Computed properties of Mg2Zn6Se3STe4 (Fmm2)

This crystal was modelled from CdZn3Se2Te2 (Pmm2; itself made from ZnTe by substitution) by replacing Cd by Mg, then replacing 25% of the Se by S in an ordered pattern.

How was it computed?
We optimised the atoms and lattice with plane-wave HSE06 in VASP, keeping the symmetry. For comparison we relaxed it with r2SCAN (VASP).

Computing times, on virtual CPUs of a shared Intel Xeon server
Method | k-points | One run
HSE06 (VASP) | 2×2×2 | 5 min on 12 CPUs
r2SCAN (VASP) | 4×4×4 | 3.5 min on 16 CPUs
One run is the wall time to compute the 16-atom cell from scratch, at fixed geometry with those k-points, plus any analysis of its bands, orbitals and charges, which differs between methods. Semilocal runs correct the energies, forces and stresses of HSE06 (VASP) for a coarse k-mesh, and a single run's time leaves them out.

Spin-orbit coupling is left out of the properties listed below, though the crystal holds Te. The formation energy's elemental references include the S8 molecule. The HSE06 k-mesh is coarse, which can put its gap about 0.1 eV off.

Where are the atoms?
data_Mg2Zn6Se3STe4
_symmetry_space_group_name_H-M 'Fmm2'
_symmetry_Int_Tables_number 42
_cell_length_a 8.407
_cell_length_b 8.443
_cell_length_c 23.801
_cell_angle_alpha 90
_cell_angle_beta 90
_cell_angle_gamma 90
loop_
_atom_site_label
_atom_site_fract_x
_atom_site_fract_y
_atom_site_fract_z
Zn1 0.2416 0 0.1133
Zn2 0 0.2434 0.0056
Zn3 0 0.253 0.246
S1 0 0 0.0586
Se1 0 0 0.5591
Se2 0.25 0.25 0.4484
Mg1 0.247 0 0.3865
Te1 0 0 0.8131
Te2 0 0 0.3109
Te3 0.25 0.25 0.1793

What is known of its stability?
At 0 K, the machine-learned potential SevenNet-l3i5 finds no imaginary vibration in a supercell of 64 atoms. Its HSE06 energy of mixing from MgZn3Se2Te2 and MgZn3S2Te2 in the Pmm2 structure is +5 meV/atom.

What does the calculation predict?
Property | Method and value
Band gap (eV) | HSE06 gives 2.13, r2SCAN gives 1.75
Formation energy (eV/atom) | HSE06 gives −0.835, r2SCAN gives −0.823
Volume per atom (Å³) | HSE06 gives 26.40, r2SCAN gives 26.09

In HSE06 the gap is direct in this ordered cell; the valence edge is mainly Te p; the conduction edge is mainly Zn s and Te s. optPBE-vdW typically makes a semiconductor's gap 1.0 eV too narrow. OptPBE-vdW in the program VASP disagrees on the band gap, giving 1.07 eV.